Relaxed structures: Ge5C7

Biaxial strain was applied to Ge5C7 in the (0001) plane. Positive strain is tensile. The atoms and the rest of the lattice relaxed, so that the only stress is the imposed one.

Ge5C7 (P3m1), unstable to distortion according to a learned potential, relaxed in rVV10:
{"group": "P3m1", "cell": {"a": 2.98, "c": 18.613}, "sites": [["C", "1a", 0, 0, 0.2364], ["C", "1a", 0, 0, 0.893], ["C", "1a", 0, 0, 0.9745], ["C", "1c", "2/3", "1/3", 0.0061], ["C", "1c", "2/3", "1/3", 0.0872], ["C", "1c", "2/3", "1/3", 0.7809], ["C", "1c", "2/3", "1/3", 0.8611], ["Ge", "1a", 0, 0, 0.1324], ["Ge", "1a", 0, 0, 0.5934], ["Ge", "1a", 0, 0, 0.7313], ["Ge", "1c", "2/3", "1/3", 0.2825], ["Ge", "1c", "2/3", "1/3", 0.421]]}

Ge5C7 (P3m1), -1% biaxial strain in the (0001) plane, relaxed in rVV10:
{"group": "P3m1", "cell": {"a": 2.95, "c": 18.629}, "sites": [["C", "1a", 0, 0, 0.2361], ["C", "1a", 0, 0, 0.8929], ["C", "1a", 0, 0, 0.9745], ["C", "1c", "2/3", "1/3", 0.0058], ["C", "1c", "2/3", "1/3", 0.0869], ["C", "1c", "2/3", "1/3", 0.7812], ["C", "1c", "2/3", "1/3", 0.8613], ["Ge", "1a", 0, 0, 0.1326], ["Ge", "1a", 0, 0, 0.5934], ["Ge", "1a", 0, 0, 0.731], ["Ge", "1c", "2/3", "1/3", 0.283], ["Ge", "1c", "2/3", "1/3", 0.4213]]}

Ge5C7 (P3m1), -2% biaxial strain in the (0001) plane, relaxed in rVV10:
{"group": "P3m1", "cell": {"a": 2.92, "c": 18.644}, "sites": [["C", "1a", 0, 0, 0.236], ["C", "1a", 0, 0, 0.8927], ["C", "1a", 0, 0, 0.9745], ["C", "1c", "2/3", "1/3", 0.0055], ["C", "1c", "2/3", "1/3", 0.0865], ["C", "1c", "2/3", "1/3", 0.7814], ["C", "1c", "2/3", "1/3", 0.8615], ["Ge", "1a", 0, 0, 0.1327], ["Ge", "1a", 0, 0, 0.5933], ["Ge", "1a", 0, 0, 0.7306], ["Ge", "1c", "2/3", "1/3", 0.2836], ["Ge", "1c", "2/3", "1/3", 0.4217]]}

Ge5C7 (P3m1), -3% biaxial strain in the (0001) plane, relaxed in rVV10:
{"group": "P3m1", "cell": {"a": 2.89, "c": 18.668}, "sites": [["C", "1a", 0, 0, 0.2357], ["C", "1a", 0, 0, 0.8925], ["C", "1a", 0, 0, 0.9745], ["C", "1c", "2/3", "1/3", 0.0051], ["C", "1c", "2/3", "1/3", 0.086], ["C", "1c", "2/3", "1/3", 0.7816], ["C", "1c", "2/3", "1/3", 0.8617], ["Ge", "1a", 0, 0, 0.1329], ["Ge", "1a", 0, 0, 0.5933], ["Ge", "1a", 0, 0, 0.7302], ["Ge", "1c", "2/3", "1/3", 0.2844], ["Ge", "1c", "2/3", "1/3", 0.422]]}

Ge5C7 (P3m1), -3% biaxial strain in the (0001) plane, other dimensions held, relaxed in rVV10:
{"group": "P3m1", "cell": {"a": 2.89, "c": 18.618}, "sites": [["C", "1a", 0, 0, 0.2362], ["C", "1a", 0, 0, 0.8923], ["C", "1a", 0, 0, 0.9745], ["C", "1c", "2/3", "1/3", 0.0051], ["C", "1c", "2/3", "1/3", 0.0862], ["C", "1c", "2/3", "1/3", 0.7811], ["C", "1c", "2/3", "1/3", 0.8615], ["Ge", "1a", 0, 0, 0.1332], ["Ge", "1a", 0, 0, 0.5926], ["Ge", "1a", 0, 0, 0.7297], ["Ge", "1c", "2/3", "1/3", 0.2849], ["Ge", "1c", "2/3", "1/3", 0.4227]]}
